Relaxed structures: TiReS3Se

Biaxial strain was applied to TiReS3Se in the (0001) plane. Positive strain is tensile. The atoms and the rest of the lattice relaxed, so that the only stress is the imposed one.

TiReS3Se (P3m1), -1% biaxial strain in the (0001) plane, spin-polarized, relaxed in PBE+D3(BJ) (VASP):
{"group": "P3m1", "cell": {"a": 3.254, "c": 23.452}, "sites": [["Re", "1c", "2/3", "1/3", 0.3713], ["Re", "1c", "2/3", "1/3", 0.8803], ["S", "1a", 0, 0, 0.3081], ["S", "1a", 0, 0, 0.4346], ["S", "1a", 0, 0, 0.9427], ["S", "1c", "2/3", "1/3", 0.0612], ["S", "1c", "2/3", "1/3", 0.1903], ["S", "1c", "2/3", "1/3", 0.6921], ["Se", "1a", 0, 0, 0.8082], ["Se", "1c", "2/3", "1/3", 0.5566], ["Ti", "1a", 0, 0, 0.1257], ["Ti", "1a", 0, 0, 0.6289]]}

TiReS3Se (P3m1), -2% biaxial strain in the (0001) plane, spin-polarized, relaxed in PBE+D3(BJ) (VASP):
{"group": "P3m1", "cell": {"a": 3.221, "c": 23.528}, "sites": [["Re", "1c", "2/3", "1/3", 0.3713], ["Re", "1c", "2/3", "1/3", 0.8806], ["S", "1a", 0, 0, 0.3076], ["S", "1a", 0, 0, 0.4352], ["S", "1a", 0, 0, 0.9435], ["S", "1c", "2/3", "1/3", 0.0615], ["S", "1c", "2/3", "1/3", 0.1909], ["S", "1c", "2/3", "1/3", 0.6917], ["Se", "1a", 0, 0, 0.8072], ["Se", "1c", "2/3", "1/3", 0.5559], ["Ti", "1a", 0, 0, 0.1261], ["Ti", "1a", 0, 0, 0.6285]]}

TiReS3Se (P3m1), -3% biaxial strain in the (0001) plane, spin-polarized, relaxed in PBE+D3(BJ) (VASP):
{"group": "P3m1", "cell": {"a": 3.188, "c": 23.638}, "sites": [["Re", "1c", "2/3", "1/3", 0.3713], ["Re", "1c", "2/3", "1/3", 0.8811], ["S", "1a", 0, 0, 0.3071], ["S", "1a", 0, 0, 0.4358], ["S", "1a", 0, 0, 0.9445], ["S", "1c", "2/3", "1/3", 0.0621], ["S", "1c", "2/3", "1/3", 0.1917], ["S", "1c", "2/3", "1/3", 0.691], ["Se", "1a", 0, 0, 0.8061], ["Se", "1c", "2/3", "1/3", 0.5549], ["Ti", "1a", 0, 0, 0.1267], ["Ti", "1a", 0, 0, 0.6277]]}

TiReS3Se (P3m1), -3% biaxial strain in the (0001) plane, other dimensions held, spin-polarized, relaxed in PBE+D3(BJ) (VASP):
{"group": "P3m1", "cell": {"a": 3.188, "c": 23.395}, "sites": [["Re", "1c", "2/3", "1/3", 0.3713], ["Re", "1c", "2/3", "1/3", 0.8811], ["S", "1a", 0, 0, 0.3065], ["S", "1a", 0, 0, 0.4364], ["S", "1a", 0, 0, 0.9451], ["S", "1c", "2/3", "1/3", 0.0614], ["S", "1c", "2/3", "1/3", 0.1921], ["S", "1c", "2/3", "1/3", 0.6916], ["Se", "1a", 0, 0, 0.8057], ["Se", "1c", "2/3", "1/3", 0.5544], ["Ti", "1a", 0, 0, 0.1266], ["Ti", "1a", 0, 0, 0.6277]]}
